Crystal record: CsAsH2 (Cm)

The starting structure is a calculated one from the Alexandria database (agm005696009).

The geometry is from PBEsol (Quantum ESPRESSO, 40 Ry cutoff) under symmetry constraints. Single-point runs followed with the hybrid HSE06@PBE (GPAW). Values from r2SCAN (VASP) follow a separate relaxation.

Computing times, on virtual CPUs of a shared Intel Xeon server
Method | k-points | One run
PBEsol (Quantum ESPRESSO) | 6×6×7 | 69 s on 1 CPU
r2SCAN (VASP) | 6×6×7 | not given
HSE06@PBE (GPAW) | 3×3×4 | not given
RPA@r2SCAN (VASP) | n/a | not given
One run is the wall time to compute the 4-atom cell from scratch, at fixed geometry with those k-points, plus any analysis of its bands, orbitals and charges, which differs between methods. The RPA's time for a cell covers about twenty starts of its program, on the primitive cell and several k-meshes, which count as one run.

data_CsAsH2
_symmetry_space_group_name_H-M 'Cm'
_symmetry_Int_Tables_number 8
_cell_length_a 6.939
_cell_length_b 6.339
_cell_length_c 4.246
_cell_angle_alpha 90
_cell_angle_beta 91.01
_cell_angle_gamma 90
loop_
_atom_site_label
_atom_site_fract_x
_atom_site_fract_y
_atom_site_fract_z
H1 0.4463 0 0.8652
H2 0.649 0 0.4713
As1 0.4272 0 0.4981
Cs1 0.9947 0 0.9943

Property | Method and value
Band gap (eV) | PBEsol gives 1.48, HSE06@PBE gives 2.37, r2SCAN gives 2.08
Formation energy (eV/atom) | PBEsol gives −0.235, r2SCAN gives −0.314
Volume per atom (Å³) | PBEsol gives 23.34, r2SCAN gives 24.99
Harmonic-mean electron mass (m_e) | PBEsol gives 1.589
Mean electronic permittivity | PBEsol gives 4.25

In PBEsol the gap is nearly direct; the valence edge is mainly As p; the conduction edge is mainly Cs d and As p. Local-orbital LDA in the program SIESTA disagrees on the volume per atom, giving 21.48 Å³. N12 in the program VASP has no result, as its relaxation didn't settle in 14 steps. The hybrid HSE06 in the program VASP has no result, as its relaxation didn't settle in 14 steps.

At 0 K, PBEsol finds it unstable, with imaginary vibration at the zone centre (down to 130i cm⁻¹). The RPA's numerical error is about 5 meV per atom in a crystal with a clear gap and 15 in one without, or at times three times that, so it doesn't resolve smaller differences. In RPA@r2SCAN (VASP), at the PBEsol geometry and so with some strain energy, this crystal's formation energy from the elements is −0.280 eV/atom.